Monoclinic CaPbCdO2Br2 from first principles

This crystal was built from BaPbHgO2Br2 (Cm) by replacing Hg by Cd, then replacing Ba by Ca.

Method
The geometry is from HSE06 (our DFT code, 420 eV cutoff) under symmetry constraints. Values from r2SCAN (our DFT code) and the machine-learned potential SevenNet-l3i5 follow a separate relaxation.

Computing times, on virtual CPUs of a shared Intel Xeon server
Method | k-points | One run
HSE06 (our DFT code) | 4×4×2 | 2.3 min on 1 CPU
r2SCAN (our DFT code) | 7×7×4 | 2.3 min on 1 CPU
r2SCAN+rVV10 (our DFT code) | 7×7×4 | 1.7 min on 1 CPU
mTASK (VASP) | 7×7×4 | not given
SevenNet-l3i5 | n/a | under 1 s on 1 CPU
One run is the wall time to compute the 7-atom cell from scratch, at fixed geometry with those k-points, plus any analysis of its bands, orbitals and charges, which differs between methods. Semilocal runs correct the energies, forces and stresses of HSE06 (our DFT code) for a coarse k-mesh, and a single run's time leaves them out.

Spin-orbit coupling is left out of the properties listed below, though the crystal holds Pb. The formation energy's elemental references include the Br2 molecule. The HSE06 k-mesh is coarse, which can put its gap about 0.05 eV off.

Structure
The crystal is monoclinic (Cm). Its primitive cell in JSON:
{"lattice_angstrom": [[6.195, -1.9539, 0.1598], [6.195, 1.9539, 0.1598], [-4.2307, 0.0, 6.3799]], "species": ["O", "O", "Br", "Br", "Ca", "Cd", "Pb"], "fractional": [[0.3727, 0.3727, 0.8126], [0.9967, 0.9967, 0.6816], [0.6017, 0.6017, 0.3759], [0.748, 0.748, 0.0546], [0.977, 0.977, 0.9628], [0.1829, 0.1829, 0.7405], [0.3807, 0.3807, 0.5227]]}

Ca has 3 O at 2.29 Å; Cd has 4 Br at 2.86 to 3.10 and 2 O at 2.10 to 2.11 Å; Pb has 3 O at 2.27 to 2.35 Å.

Stability
At 0 K, HSE06 finds no imaginary vibration at the zone centre.

Properties
Property | Method and value
Band gap (eV) | HSE06 gives 3.90, r2SCAN gives 3.27
Formation energy (eV/atom) | HSE06 gives −1.642, r2SCAN gives −1.819, SevenNet-l3i5 gives −1.591
Volume per atom (Å³) | HSE06 gives 22.44, r2SCAN gives 22.13, SevenNet-l3i5 gives 23.10
Bulk modulus (GPa) | SevenNet-l3i5 gives 27
Harmonic-mean electron mass (m_e) | r2SCAN gives 0.712
Shear modulus (GPa) | SevenNet-l3i5 gives 11

In HSE06 the gap is indirect.